Relaxed structures: N

A uniaxial stress strained pure N along [010]. Positive strain is tensile. The atoms and the rest of the lattice relaxed, so that the only stress is the imposed one.

N (Cmcm), relaxed in rev-vdW-DF2 (Quantum ESPRESSO) (doubtful: two programs disagree under rev-vdW-DF2):
{"group": "Cmcm", "cell": {"a": 4.85, "b": 6.013, "c": 5.845}, "sites": [["N", "8g", 0.1143, 0.1915, 0.75]]}

N (Cmcm), relaxed in vdW-DF-cx (SIESTA):
{"group": "Cmcm", "cell": {"a": 4.498, "b": 5.801, "c": 5.483}, "sites": [["N", "8g", 0.126, 0.1686, 0.75]]}

N (Cmcm), -1.5% uniaxial strain along [010], relaxed in HSE06+D3 (VASP) (doubtful: two programs disagree under rev-vdW-DF2):
{"group": "Cmcm", "cell": {"a": 4.694, "b": 6.072, "c": 5.917}, "sites": [["N", "8g", 0.1174, 0.1768, 0.75]]}

N (Cmcm), -1.5% uniaxial strain along [010], relaxed in rev-vdW-DF2 (Quantum ESPRESSO) (doubtful: two programs disagree under rev-vdW-DF2):
{"group": "Cmcm", "cell": {"a": 4.906, "b": 5.929, "c": 5.838}, "sites": [["N", "8g", 0.113, 0.1955, 0.75]]}

N (Cmcm), -1.5% uniaxial strain along [010], relaxed in r2SCAN+D3(BJ) (VASP) (doubtful: two programs disagree under rev-vdW-DF2):
{"group": "Cmcm", "cell": {"a": 4.694, "b": 5.85, "c": 5.641}, "sites": [["N", "8g", 0.1179, 0.1766, 0.75]]}

N (Cmcm), -1.5% uniaxial strain along [010], relaxed in vdW-DF-cx (SIESTA):
{"group": "Cmcm", "cell": {"a": 4.547, "b": 5.724, "c": 5.491}, "sites": [["N", "8g", 0.1246, 0.1719, 0.75]]}

N (Cmcm), +1.5% uniaxial strain along [010], relaxed in HSE06+D3 (VASP) (doubtful: two programs disagree under rev-vdW-DF2):
{"group": "Cmcm", "cell": {"a": 4.641, "b": 6.257, "c": 5.893}, "sites": [["N", "8g", 0.1187, 0.1711, 0.75]]}

N (Cmcm), +1.5% uniaxial strain along [010], relaxed in rev-vdW-DF2 (Quantum ESPRESSO) (doubtful: two programs disagree under rev-vdW-DF2):
{"group": "Cmcm", "cell": {"a": 4.817, "b": 6.109, "c": 5.847}, "sites": [["N", "8g", 0.1151, 0.1893, 0.75]]}

N (Cmcm), +1.5% uniaxial strain along [010], relaxed in r2SCAN+D3(BJ) (VASP) (doubtful: two programs disagree under rev-vdW-DF2):
{"group": "Cmcm", "cell": {"a": 4.626, "b": 6.028, "c": 5.624}, "sites": [["N", "8g", 0.1196, 0.1715, 0.75]]}

N (Cmcm), +1.5% uniaxial strain along [010], relaxed in vdW-DF-cx (SIESTA):
{"group": "Cmcm", "cell": {"a": 4.479, "b": 5.898, "c": 5.461}, "sites": [["N", "8g", 0.1265, 0.1641, 0.75]]}

N (Cmcm), +3% uniaxial strain along [010], relaxed in HSE06+D3 (VASP) (doubtful: two programs disagree under rev-vdW-DF2):
{"group": "Cmcm", "cell": {"a": 4.628, "b": 6.349, "c": 5.871}, "sites": [["N", "8g", 0.1191, 0.1699, 0.75]]}

N (Cmcm), +3% uniaxial strain along [010], relaxed in rev-vdW-DF2 (Quantum ESPRESSO) (doubtful: two programs disagree under rev-vdW-DF2):
{"group": "Cmcm", "cell": {"a": 4.777, "b": 6.199, "c": 5.836}, "sites": [["N", "8g", 0.116, 0.1816, 0.75]]}

N (Cmcm), +3% uniaxial strain along [010], relaxed in r2SCAN+D3(BJ) (VASP) (doubtful: two programs disagree under rev-vdW-DF2):
{"group": "Cmcm", "cell": {"a": 4.604, "b": 6.117, "c": 5.613}, "sites": [["N", "8g", 0.1202, 0.1694, 0.75]]}

N (Cmcm), +3% uniaxial strain along [010], relaxed in vdW-DF-cx (SIESTA):
{"group": "Cmcm", "cell": {"a": 4.456, "b": 5.986, "c": 5.441}, "sites": [["N", "8g", 0.1272, 0.1611, 0.75]]}

N (Cmcm), +3% uniaxial strain along [010], other dimensions held, relaxed in HSE06+D3 (VASP) (doubtful: two programs disagree under rev-vdW-DF2):
{"group": "Cmcm", "cell": {"a": 4.692, "b": 6.349, "c": 5.897}, "sites": [["N", "8g", 0.1175, 0.1711, 0.75]]}

N (Cmcm), +3% uniaxial strain along [010], other dimensions held, relaxed in rev-vdW-DF2 (Quantum ESPRESSO) (doubtful: two programs disagree under rev-vdW-DF2):
{"group": "Cmcm", "cell": {"a": 4.847, "b": 6.199, "c": 5.844}, "sites": [["N", "8g", 0.1143, 0.1838, 0.75]]}

N (Cmcm), +3% uniaxial strain along [010], other dimensions held, relaxed in r2SCAN+D3(BJ) (VASP) (doubtful: two programs disagree under rev-vdW-DF2):
{"group": "Cmcm", "cell": {"a": 4.64, "b": 6.117, "c": 5.636}, "sites": [["N", "8g", 0.1193, 0.1706, 0.75]]}

N (Cmcm), +3% uniaxial strain along [010], other dimensions held, relaxed in vdW-DF-cx (SIESTA):
{"group": "Cmcm", "cell": {"a": 4.495, "b": 5.986, "c": 5.483}, "sites": [["N", "8g", 0.1261, 0.1626, 0.75]]}
